Relaxed structures: In2GaAlP4

In In2GaAlP4, one Al atom in 4 was replaced by Zn or Sn. All runs used one cell of 32 atoms, in which the atoms and the lattice relaxed.

In2GaAlP4 (P3m1), relaxed in PBEsol (VASP):
{"group": "P3m1", "cell": {"a": 3.994, "c": 13.172}, "sites": [["Al", "1a", 0, 0, 0.7506], ["Ga", "1a", 0, 0, 0.2498], ["In", "1c", "2/3", "1/3", 0.4985], ["In", "1c", "2/3", "1/3", 0.9985], ["P", "1a", 0, 0, 0.0708], ["P", "1a", 0, 0, 0.5712], ["P", "1c", "2/3", "1/3", 0.3053], ["P", "1c", "2/3", "1/3", 0.8053]]}

Zn substituting for Al in In2GaAlP4 (P3m1), 1 in 4, relaxed in PBEsol (VASP):
{"group": "P3m1", "cell": {"a": 7.952, "c": 13.225}, "sites": [["Al", "3d", 0.5023, 0.0046, 0.2469], ["Ga", "1a", 0, 0, 0.7516], ["Ga", "3d", 0.0005, 0.5003, 0.7505], ["In", "1b", "1/3", "2/3", 0.0042], ["In", "1b", "1/3", "2/3", 0.5001], ["In", "3d", 0.3299, 0.165, 0.5025], ["In", "3d", 0.3346, 0.1673, 0.0053], ["P", "1a", 0, 0, 0.4257], ["P", "1a", 0, 0, 0.9295], ["P", "1b", "1/3", "2/3", 0.1958], ["P", "1b", "1/3", "2/3", 0.6931], ["P", "3d", 0.0002, 0.5001, 0.9283], ["P", "3d", 0.3311, 0.1656, 0.1952], ["P", "3d", 0.3335, 0.1668, 0.6949], ["P", "3d", 0.5009, 0.0018, 0.4272], ["Zn", "1a", 0, 0, 0.2479]]}

Sn substituting for Al in In2GaAlP4 (P3m1), 1 in 4, relaxed in PBEsol (VASP):
{"group": "P3m1", "cell": {"a": 8.062, "c": 13.182}, "sites": [["Al", "3d", 0.0015, 0.5008, 0.2513], ["Ga", "1a", 0, 0, 0.7502], ["Ga", "3d", 0.0009, 0.5005, 0.7485], ["In", "1b", "1/3", "2/3", 0.0016], ["In", "1b", "1/3", "2/3", 0.5023], ["In", "3d", 0.3369, 0.1684, 0.9972], ["In", "3d", 0.3373, 0.1687, 0.5038], ["P", "1a", 0, 0, 0.4381], ["P", "1a", 0, 0, 0.9315], ["P", "1b", "1/3", "2/3", 0.1957], ["P", "1b", "1/3", "2/3", 0.6949], ["P", "3d", 0.0004, 0.5002, 0.4301], ["P", "3d", 0.0027, 0.5013, 0.9281], ["P", "3d", 0.3336, 0.1668, 0.6967], ["P", "3d", 0.3558, 0.1779, 0.1909], ["Sn", "1a", 0, 0, 0.2454]]}
